PbSnBr2I2 (R3m)

The starting structure is that of PbI2 (R-3m), with 1/2 of the Pb replaced by Sn and 1/2 of the I replaced by Br in one ordered arrangement.

Method
Structure relaxed by rev-vdW-DF2 in the program VASP. Also run on that structure: the hybrid HSEsol (VASP) and r2SCAN+rVV10 (VASP).

Computing times, on virtual CPUs of a shared server
Method | k-points | One run
rev-vdW-DF2 (VASP) | 6×6×6 | 2.2 min on 4 CPUs
r2SCAN+rVV10 (VASP) | 6×6×6 | 13 min on 2 CPUs
HSEsol (VASP) | 4×4×4 | 10 min on 6 CPUs
One run is the wall time to compute the 6-atom cell from scratch, at fixed geometry with those k-points, plus any analysis of its bands, orbitals and charges, which differs between methods.

Spin-orbit coupling is left out of the properties listed below, though the crystal holds I and Pb. The formation energy's elemental references include the Br2 molecule and the I2 molecule.

Structure
data_PbSnBr2I2
_symmetry_space_group_name_H-M 'R3m'
_symmetry_Int_Tables_number 160
_cell_length_a 4.451
_cell_length_b 4.451
_cell_length_c 39.937
_cell_angle_alpha 90
_cell_angle_beta 90
_cell_angle_gamma 120
loop_
_atom_site_label
_atom_site_fract_x
_atom_site_fract_y
_atom_site_fract_z
Br1 0 0 0.8775
Br2 0 0 0.7093
Sn1 0 0 0.0025
I1 0 0 0.12
I2 0 0 0.2882
Pb1 0 0 0.5024

Sn has 3 Br at 3.03 and 3 I at 3.20 Å; Pb has 3 Br at 3.07 and 3 I at 3.23 Å.

Properties
Band gap (eV): rev-vdW-DF2 gives 2.04, HSEsol gives 2.73, r2SCAN+rVV10 gives 2.39
Formation energy (eV/atom): rev-vdW-DF2 gives −0.977
Volume per atom (Å³): rev-vdW-DF2 gives 38.07
Harmonic-mean electron mass (m_e): rev-vdW-DF2 gives 0.365

In rev-vdW-DF2 the gap is direct; the valence edge is mainly I p and Br p; the conduction edge is mainly Sn p and Pb p. Local-orbital LDA in the program SIESTA disagrees on the volume per atom, giving 35.03 Å³.